Computed properties of Y2PdZnSn4 (P4/mmm)

This crystal was derived from Y2PdCdSn4 (P4/mmm; itself made from YAgSn2 by substitution) by replacing Cd by Zn.

The geometry is from PBEsol (GPAW, 550 eV cutoff) under symmetry constraints. Values from the machine-learned potential PET-OMat-S follow a separate relaxation.

Computing times, on virtual CPUs of a shared server
Method | k-points | One run
PBEsol (GPAW) | 8×8×4 | 3.9 min on 4 CPUs
PET-OMat-S | n/a | under 1 s on 1 CPU
One run is the wall time to compute the 8-atom cell from scratch, at fixed geometry with those k-points, plus any analysis of its bands, orbitals and charges, which differs between methods.

A machine-learned potential finds that this structure, once disturbed, distorts and gains at least 25 meV per atom. The density of states is a broadened average over interpolated bands, and can be 20% or more from the value at the Fermi level itself.

The crystal is tetragonal (P4/mmm). Its primitive cell in POSCAR format:
Y2PdZnSn4
1.0
4.4898 0 0
0 4.4898 0
0 0 8.6435
Y Pd Zn Sn
2 1 1 4
Direct
0 0 0
0 0 0.5
0.5 0.5 0
0.5 0.5 0.5
0 0.5 0.2422
0.5 0 0.2422
0 0.5 0.7578
0.5 0 0.7578

Method | Formation energy (eV/atom) | Volume per atom (Å³) | Bulk modulus (GPa) | Density of states at E_F (states/eV per atom)
PBEsol | −0.585 | 21.78 | n/a | 0.43
PET-OMat-S | −0.547 | 23.03 | 65 | n/a

It has no band gap in PBEsol.

At 0 K, PET-OMat-S finds it unstable, with imaginary vibration in a supercell of 64 atoms (down to 41i cm⁻¹).